Relaxed structures: AlAs

The crystal structure of AlAs was changed from zinc blende to rocksalt, NiAs type or wurtzite. The composition was held, and the atoms and the lattice relaxed within each structure's symmetry.

AlAs (P63/mmc), relaxed in SCAN (GPAW):
{"group": "P6_3/mmc", "cell": {"a": 3.76, "c": 5.893}, "sites": [["Al", "2a", 0, 0, 0], ["As", "2c", "1/3", "2/3", 0.25]]}
